Relaxed structures: CoVSe4

Hydrostatic pressure was applied to CoVSe4. The atoms and the lattice relaxed at each pressure.

CoVSe4 (Cmmm), unstable to distortion according to a learned potential, relaxed in AM05 (VASP):
{"group": "Cmmm", "cell": {"a": 7.901, "b": 8.08, "c": 3.49}, "sites": [["Co", "2a", 0, 0, 0], ["Se", "4h", 0.1936, 0, 0.5], ["Se", "4i", 0, 0.2927, 0], ["V", "2c", 0, 0.5, 0.5]]}

CoVSe4 (Cmmm), unstable to distortion according to a learned potential, relaxed in BLYP (SIESTA):
{"group": "Cmmm", "cell": {"a": 8.292, "b": 8.521, "c": 3.672}, "sites": [["Co", "2a", 0, 0, 0], ["Se", "4h", 0.1928, 0, 0.5], ["Se", "4i", 0, 0.2997, 0], ["V", "2c", 0, 0.5, 0.5]]}

CoVSe4 (Cmmm), at 2.5 GPa, relaxed in LDA (GPAW):
{"group": "Cmmm", "cell": {"a": 7.782, "b": 7.946, "c": 3.438}, "sites": [["Co", "2a", 0, 0, 0], ["Se", "4h", 0.195, 0, 0.5], ["Se", "4i", 0, 0.2913, 0], ["V", "2c", 0, 0.5, 0.5]]}

CoVSe4 (Cmmm), at 2.5 GPa, relaxed in AM05 (VASP):
{"group": "Cmmm", "cell": {"a": 7.841, "b": 8.014, "c": 3.462}, "sites": [["Co", "2a", 0, 0, 0], ["Se", "4h", 0.1944, 0, 0.5], ["Se", "4i", 0, 0.2917, 0], ["V", "2c", 0, 0.5, 0.5]]}

CoVSe4 (Cmmm), at 2.5 GPa, relaxed in BLYP (SIESTA):
{"group": "Cmmm", "cell": {"a": 8.203, "b": 8.38, "c": 3.64}, "sites": [["Co", "2a", 0, 0, 0], ["Se", "4h", 0.194, 0, 0.5], ["Se", "4i", 0, 0.2973, 0], ["V", "2c", 0, 0.5, 0.5]]}

CoVSe4 (Cmmm), at 5 GPa, relaxed in LDA (GPAW):
{"group": "Cmmm", "cell": {"a": 7.733, "b": 7.896, "c": 3.414}, "sites": [["Co", "2a", 0, 0, 0], ["Se", "4h", 0.1956, 0, 0.5], ["Se", "4i", 0, 0.2906, 0], ["V", "2c", 0, 0.5, 0.5]]}

CoVSe4 (Cmmm), at 5 GPa, relaxed in AM05 (VASP):
{"group": "Cmmm", "cell": {"a": 7.789, "b": 7.958, "c": 3.436}, "sites": [["Co", "2a", 0, 0, 0], ["Se", "4h", 0.195, 0, 0.5], ["Se", "4i", 0, 0.2908, 0], ["V", "2c", 0, 0.5, 0.5]]}

CoVSe4 (Cmmm), at 5 GPa, relaxed in BLYP (SIESTA):
{"group": "Cmmm", "cell": {"a": 8.127, "b": 8.277, "c": 3.61}, "sites": [["Co", "2a", 0, 0, 0], ["Se", "4h", 0.1949, 0, 0.5], ["Se", "4i", 0, 0.2956, 0], ["V", "2c", 0, 0.5, 0.5]]}

CoVSe4 (Cmmm), at 7.5 GPa, relaxed in LDA (GPAW):
{"group": "Cmmm", "cell": {"a": 7.69, "b": 7.852, "c": 3.391}, "sites": [["Co", "2a", 0, 0, 0], ["Se", "4h", 0.1961, 0, 0.5], ["Se", "4i", 0, 0.29, 0], ["V", "2c", 0, 0.5, 0.5]]}

CoVSe4 (Cmmm), at 7.5 GPa, relaxed in AM05 (VASP):
{"group": "Cmmm", "cell": {"a": 7.742, "b": 7.909, "c": 3.412}, "sites": [["Co", "2a", 0, 0, 0], ["Se", "4h", 0.1956, 0, 0.5], ["Se", "4i", 0, 0.29, 0], ["V", "2c", 0, 0.5, 0.5]]}

CoVSe4 (Cmmm), at 7.5 GPa, relaxed in BLYP (SIESTA):
{"group": "Cmmm", "cell": {"a": 8.058, "b": 8.199, "c": 3.581}, "sites": [["Co", "2a", 0, 0, 0], ["Se", "4h", 0.1954, 0, 0.5], ["Se", "4i", 0, 0.2945, 0], ["V", "2c", 0, 0.5, 0.5]]}

CoVSe4 (Cmmm), at 10 GPa, relaxed in LDA (GPAW):
{"group": "Cmmm", "cell": {"a": 7.65, "b": 7.811, "c": 3.37}, "sites": [["Co", "2a", 0, 0, 0], ["Se", "4h", 0.1966, 0, 0.5], ["Se", "4i", 0, 0.2894, 0], ["V", "2c", 0, 0.5, 0.5]]}

CoVSe4 (Cmmm), at 10 GPa, relaxed in AM05 (VASP):
{"group": "Cmmm", "cell": {"a": 7.7, "b": 7.865, "c": 3.389}, "sites": [["Co", "2a", 0, 0, 0], ["Se", "4h", 0.1961, 0, 0.5], ["Se", "4i", 0, 0.2894, 0], ["V", "2c", 0, 0.5, 0.5]]}

CoVSe4 (Cmmm), at 10 GPa, relaxed in BLYP (SIESTA):
{"group": "Cmmm", "cell": {"a": 7.997, "b": 8.132, "c": 3.553}, "sites": [["Co", "2a", 0, 0, 0], ["Se", "4h", 0.1959, 0, 0.5], ["Se", "4i", 0, 0.2936, 0], ["V", "2c", 0, 0.5, 0.5]]}
